Relaxed structures: MgMnPd6

One point defect at a time was put into MgMnPd6: Mg vacancy; Mn-on-Mg antisite. The perfect cell has 32 atoms. Its lattice was held, and the atoms relaxed.

A neutral Mg vacancy in MgMnPd6 (I4mm), 32-atom cell, spin-polarized, relaxed in r2SCAN:
31
Lattice="-7.8425 0 0 0 7.8425 0 1.9606 1.9606 -7.8278" pbc="T T T"
Pd -3.944 1.962 -5.878
Pd 0.022 1.964 -5.877
Pd -5.881 3.899 -5.878
Pd -1.961 3.917 -5.875
Pd -3.926 5.881 -5.875
Pd 0.005 5.878 -5.875
Pd -1.964 7.847 -5.875
Pd -5.878 7.865 -5.877
Mn -1.96 1.96 -3.972
Mn -5.883 5.883 -3.972
Mn -5.883 1.96 -3.931
Pd -3.924 3.919 -3.921
Pd 0.002 3.919 -3.913
Mn -1.96 5.883 -3.948
Pd -3.924 7.845 -3.913
Pd 0.002 7.845 -3.932
Pd -0.003 1.935 -1.972
Pd -3.918 1.954 -1.98
Pd -5.888 3.925 -1.98
Pd -1.955 3.921 -1.984
Pd -3.921 5.888 -1.984
Pd -0.001 5.906 -1.976
Pd -5.907 7.839 -1.972
Pd -1.936 7.842 -1.976
Pd -5.908 1.935 -0.011
Pd -1.934 1.934 -0.007
Mg -3.92 3.922 -0.007
Mg -0.001 3.922 -0.002
Pd -5.908 5.908 -0.007
Pd -1.934 5.908 -0.007
Mg -3.921 7.842 -0.002

A neutral Mg vacancy in MgMnPd6 (I4mm), 32-atom cell, spin-polarized, relaxed in PBEsol:
31
Lattice="-7.7711 0 0 0 7.7711 0 1.9428 1.9428 -7.7461" pbc="T T T"
Pd -3.909 1.944 -5.8
Pd 0.023 1.946 -5.8
Pd -5.827 3.862 -5.8
Pd -1.944 3.88 -5.798
Pd -3.891 5.827 -5.798
Pd 0.005 5.825 -5.798
Pd -5.825 7.795 -5.8
Pd -1.946 7.776 -5.798
Mn -5.828 1.943 -3.888
Mn -1.942 1.943 -3.924
Pd -3.887 3.884 -3.881
Pd 0.001 3.884 -3.876
Mn -5.828 5.829 -3.924
Mn -1.942 5.829 -3.902
Pd -3.888 7.773 -3.876
Pd 0.001 7.773 -3.894
Pd -3.883 1.937 -1.973
Pd -0.003 1.917 -1.967
Pd -5.834 3.889 -1.973
Pd -1.936 3.885 -1.976
Pd -3.886 5.835 -1.976
Pd 0 5.854 -1.97
Pd -5.854 7.769 -1.967
Pd -1.917 7.771 -1.97
Pd -5.861 1.91 -0.015
Pd -1.909 1.909 -0.012
Mg -3.885 3.886 -0.008
Mg -0.001 3.886 -0.003
Pd -5.862 5.862 -0.012
Pd -1.909 5.862 -0.012
Mg -3.885 7.771 -0.003

A neutral Mn-on-Mg antisite in MgMnPd6 (I4mm), 32-atom cell, spin-polarized, relaxed in r2SCAN:
32
Lattice="-7.8425 0 0 0 7.8425 0 1.9606 1.9606 -7.8278" pbc="T T T"
Mn 1.961 1.961 -7.825
Mg -1.961 5.881 -7.825
Pd -3.93 1.96 -5.868
Pd 0.009 1.961 -5.871
Pd -5.882 3.912 -5.868
Pd -1.96 3.919 -5.865
Pd -3.923 5.882 -5.865
Pd 0.002 5.881 -5.867
Pd -1.961 7.844 -5.867
Pd -5.881 7.852 -5.871
Mn -1.961 1.96 -3.951
Mn -5.882 5.882 -3.951
Mn -1.961 5.882 -3.952
Mn -5.882 1.961 -3.942
Pd -3.922 3.921 -3.919
Pd 0.001 3.921 -3.918
Pd -3.922 7.843 -3.918
Pd 0.001 7.843 -3.926
Pd -3.92 1.96 -1.987
Pd -0.001 1.954 -1.986
Pd -5.882 3.923 -1.987
Pd -1.96 3.922 -1.988
Pd -3.921 5.882 -1.988
Pd 0 5.889 -1.986
Pd -5.889 7.841 -1.986
Pd -1.954 7.842 -1.986
Mg -3.922 0 0.001
Pd -5.894 1.949 -0.019
Pd -1.949 1.949 -0.018
Mg 0 3.921 0.001
Pd -5.893 5.894 -0.018
Pd -1.949 5.893 -0.017

A neutral Mn-on-Mg antisite in MgMnPd6 (I4mm), 32-atom cell, spin-polarized, relaxed in PBEsol:
32
Lattice="-7.7711 0 0 0 7.7711 0 1.9428 1.9428 -7.7461" pbc="T T T"
Mg -1.943 5.828 -7.743
Pd -3.902 1.943 -5.797
Pd 0.016 1.943 -5.801
Pd -5.828 3.869 -5.797
Pd -1.943 3.882 -5.788
Pd -3.889 5.828 -5.788
Pd 0.003 5.828 -5.792
Pd -5.828 7.787 -5.801
Pd -1.944 7.774 -5.792
Mn -5.827 1.944 -3.897
Mn -1.943 1.943 -3.91
Pd -3.886 3.885 -3.878
Pd 0.001 3.885 -3.877
Mn -5.828 5.828 -3.91
Mn -1.943 5.828 -3.911
Pd -3.887 7.773 -3.877
Pd 0.001 7.772 -3.889
Pd -3.885 1.942 -1.976
Pd -0.001 1.931 -1.976
Pd -5.829 3.887 -1.976
Pd -1.942 3.885 -1.978
Pd -3.886 5.829 -1.978
Pd 0 5.84 -1.978
Pd -5.84 7.77 -1.976
Pd -1.931 7.771 -1.978
Mg -3.886 0 -0.001
Mn 0 0 -0.003
Pd -5.85 1.921 -0.018
Pd -1.922 1.921 -0.017
Mg 0 3.885 -0.001
Pd -5.85 5.85 -0.017
Pd -1.921 5.85 -0.02
